Relaxed structures: Al2C

Films of Al2C were cut with (10-10) or (11-20) faces. Each has the bulk's composition, and bare surfaces. The in-plane lattice was held at the bulk's, and all atoms relaxed.

Al2C (P63/mmc), relaxed in vdW-DF-C09 (SIESTA):
{"group": "P6_3/mmc", "cell": {"a": 3.137, "c": 9.4}, "sites": [["Al", "4f", "1/3", "2/3", 0.1107], ["C", "2a", 0, 0, 0]]}

The (10-10) surface of Al2C (P63/mmc), 13.5 Å film, relaxed in r2SCAN (our DFT code):
30
Lattice="3.122 0 0 0 9.3323 0 0 0 25.5725" pbc="T T F"
Al 0 1.035 6.653
Al 0 3.631 6.653
C 1.561 0.087 7.379
C 1.561 4.579 7.379
Al 0 5.697 8.206
Al 0 8.302 8.206
Al 1.561 1.027 9.25
Al 1.561 3.639 9.25
C 0 4.7 10.076
C 0 9.299 10.076
Al 1.561 5.702 10.994
Al 1.561 8.297 10.994
Al 0 1.023 11.881
Al 0 3.644 11.881
C 1.561 0 12.786
C 1.561 4.666 12.786
Al 0 5.689 13.692
Al 0 8.31 13.692
Al 1.561 1.036 14.579
Al 1.561 3.631 14.579
C 0 0.034 15.496
C 0 4.633 15.496
Al 1.561 5.693 16.323
Al 1.561 8.305 16.323
Al 0 1.031 17.367
Al 0 3.636 17.367
C 1.561 4.753 18.193
C 1.561 9.246 18.193
Al 0 5.702 18.919
Al 0 8.297 18.919

The (10-10) surface of Al2C (P63/mmc), 13.5 Å film, relaxed in PBEsol (GPAW):
30
Lattice="3.1158 0 0 0 9.3601 0 0 0 25.5725" pbc="T T F"
Al 0 1.044 6.67
Al 0 3.636 6.67
C 1.558 0.074 7.384
C 1.558 4.606 7.384
Al 0 5.719 8.224
Al 0 8.321 8.224
Al 1.558 1.037 9.251
Al 1.558 3.643 9.251
C 0 4.712 10.081
C 0 9.328 10.081
Al 1.558 5.723 10.996
Al 1.558 8.317 10.996
Al 0 1.032 11.883
Al 0 3.648 11.883
C 1.558 0 12.786
C 1.558 4.68 12.786
Al 0 5.712 13.69
Al 0 8.329 13.69
Al 1.558 1.043 14.576
Al 1.558 3.637 14.576
C 0 0.032 15.492
C 0 4.648 15.492
Al 1.558 5.717 16.322
Al 1.558 8.323 16.322
Al 0 1.039 17.349
Al 0 3.641 17.349
C 1.558 4.754 18.188
C 1.558 9.286 18.188
Al 0 5.724 18.902
Al 0 8.316 18.902

The (10-10) surface of Al2C (P63/mmc), 13.5 Å film, relaxed in vdW-DF-C09 (SIESTA):
30
Lattice="3.1366 0 0 0 9.4003 0 0 0 25.5725" pbc="T T F"
Al 0 1.047 6.613
Al 0 3.653 6.613
C 1.568 0.075 7.351
C 1.568 4.625 7.351
Al 0 5.749 8.202
Al 0 8.351 8.202
Al 1.568 1.049 9.23
Al 1.568 3.651 9.23
C 0 4.733 10.064
C 0 9.368 10.064
Al 1.568 5.752 10.987
Al 1.568 8.348 10.987
Al 0 1.042 11.877
Al 0 3.658 11.877
C 1.568 0 12.786
C 1.568 4.7 12.786
Al 0 5.742 13.695
Al 0 8.358 13.695
Al 1.568 1.052 14.585
Al 1.568 3.648 14.585
C 0 0.032 15.508
C 0 4.668 15.508
Al 1.568 5.749 16.343
Al 1.568 8.352 16.343
Al 0 1.049 17.371
Al 0 3.651 17.371
C 1.568 4.775 18.222
C 1.568 9.325 18.222
Al 0 5.747 18.96
Al 0 8.353 18.96

The (11-20) surface of Al2C (P63/mmc), 9.3 Å film, relaxed in r2SCAN (our DFT code):
36
Lattice="9.3323 0 0 0 5.4075 0 0 0 20.7772" pbc="T T F"
Al 5.708 1.119 6.592
Al 8.29 1.119 6.592
C 0 2.704 6.583
C 4.666 2.704 6.583
Al 1.042 4.288 6.592
Al 3.624 4.288 6.592
C 0 0 7.962
C 4.666 0 7.962
Al 1.045 1.793 8.056
Al 3.621 1.793 8.056
Al 5.711 3.614 8.056
Al 8.287 3.614 8.056
Al 5.692 0.916 9.596
Al 8.306 0.916 9.596
Al 1.026 4.491 9.596
Al 3.64 4.491 9.596
C 0 2.704 9.663
C 4.666 2.704 9.663
C 0 0 11.114
C 4.666 0 11.114
Al 1.026 1.787 11.181
Al 3.64 1.787 11.181
Al 5.692 3.62 11.181
Al 8.306 3.62 11.181
Al 5.711 0.911 12.721
Al 8.287 0.911 12.721
Al 1.045 4.497 12.721
Al 3.621 4.497 12.721
C 0 2.704 12.815
C 4.666 2.704 12.815
C 0 0 14.194
C 4.666 0 14.194
Al 1.042 1.585 14.185
Al 3.624 1.585 14.185
Al 5.708 3.823 14.185
Al 8.29 3.823 14.185

The (11-20) surface of Al2C (P63/mmc), 9.3 Å film, relaxed in PBEsol (GPAW):
36
Lattice="9.3601 0 0 0 5.3967 0 0 0 20.7772" pbc="T T F"
Al 5.729 1.103 6.592
Al 8.311 1.103 6.592
C 0 2.698 6.571
C 4.68 2.698 6.571
Al 1.049 4.293 6.592
Al 3.631 4.293 6.592
C 0 0 7.97
C 4.68 0 7.97
Al 1.052 1.792 8.062
Al 3.628 1.792 8.062
Al 5.732 3.605 8.062
Al 8.309 3.605 8.062
Al 5.717 0.913 9.597
Al 8.323 0.913 9.597
Al 1.037 4.484 9.597
Al 3.643 4.484 9.597
C 0 2.698 9.659
C 4.68 2.698 9.659
C 0 0 11.118
C 4.68 0 11.118
Al 1.037 1.786 11.18
Al 3.643 1.786 11.18
Al 5.717 3.611 11.18
Al 8.323 3.611 11.18
Al 5.732 0.907 12.715
Al 8.309 0.907 12.715
Al 1.052 4.49 12.715
Al 3.628 4.49 12.715
C 0 2.698 12.807
C 4.68 2.698 12.807
C 0 0 14.206
C 4.68 0 14.206
Al 1.049 1.595 14.185
Al 3.631 1.595 14.185
Al 5.729 3.802 14.185
Al 8.311 3.802 14.185

The (11-20) surface of Al2C (P63/mmc), 9.3 Å film, relaxed in vdW-DF-C09 (SIESTA):
36
Lattice="9.4003 0 0 0 5.4327 0 0 0 20.7772" pbc="T T F"
Al 5.751 1.099 6.546
Al 8.349 1.099 6.546
C 0 2.716 6.546
C 4.7 2.716 6.546
Al 1.051 4.333 6.546
Al 3.649 4.333 6.546
C 0 0 7.955
C 4.7 0 7.955
Al 1.063 1.803 8.053
Al 3.637 1.803 8.053
Al 5.763 3.63 8.053
Al 8.338 3.63 8.053
Al 5.748 0.919 9.592
Al 8.353 0.919 9.592
Al 1.048 4.514 9.592
Al 3.653 4.514 9.592
C 0 2.716 9.654
C 4.7 2.716 9.654
C 0 0 11.123
C 4.7 0 11.123
Al 1.048 1.798 11.185
Al 3.653 1.798 11.185
Al 5.748 3.635 11.185
Al 8.353 3.635 11.185
Al 5.763 0.913 12.724
Al 8.338 0.913 12.724
Al 1.063 4.52 12.724
Al 3.637 4.52 12.724
C 0 2.716 12.822
C 4.7 2.716 12.822
C 0 0 14.231
C 4.7 0 14.231
Al 1.051 1.617 14.232
Al 3.649 1.617 14.232
Al 5.751 3.816 14.232
Al 8.349 3.816 14.232
